Relaxed structures: RuP

The outermost plane of P on both faces of a (100) film of RuP was replaced by As or Sb. The film has 12 atoms in its cell. They relaxed, at the in-plane lattice that an earlier step gave it.

A (100) film of RuP, about 8 Å thick, relaxed in PBEsol (GPAW):
12
Lattice="3.1121 0 0 0 6.1515 0 0 0 20.5761" pbc="T T F"
P 2.334 3.478 6.61
Ru 0.778 4.939 7.517
Ru 2.334 1.372 7.586
P 0.778 2.736 8.542
P 2.334 5.78 9.207
Ru 0.778 4.342 10.24
Ru 2.334 1.809 10.337
P 0.778 0.372 11.369
P 2.334 3.415 12.034
Ru 0.778 4.779 12.99
Ru 2.334 1.213 13.059
P 0.778 2.673 13.966

A (100) film of RuP, about 8 Å thick, with As for the outermost P, relaxed in PBEsol (GPAW):
12
Lattice="3.1121 0 0 0 6.1515 0 0 0 20.3347" pbc="T T F"
As 2.334 3.55 6.256
Ru 2.334 1.406 7.438
Ru 0.778 5.05 7.463
P 0.778 2.792 8.395
P 2.334 5.796 9.11
Ru 2.334 1.815 10.173
Ru 0.778 4.336 10.162
P 0.778 0.356 11.225
P 2.334 3.36 11.94
Ru 2.334 1.101 12.872
Ru 0.778 4.745 12.897
As 0.778 2.602 14.079

A (100) film of RuP, about 8 Å thick, with Sb for the outermost P, relaxed in PBEsol (GPAW):
12
Lattice="3.1121 0 0 0 6.1515 0 0 0 20.3347" pbc="T T F"
Sb 2.334 3.644 5.9
Ru 2.334 1.464 7.401
Ru 0.778 5.166 7.53
P 0.778 2.868 8.342
P 2.334 5.804 9.138
Ru 2.334 1.817 10.126
Ru 0.778 4.334 10.209
P 0.778 0.348 11.197
P 2.334 3.283 11.993
Ru 2.334 0.985 12.805
Ru 0.778 4.687 12.934
Sb 0.778 2.507 14.435
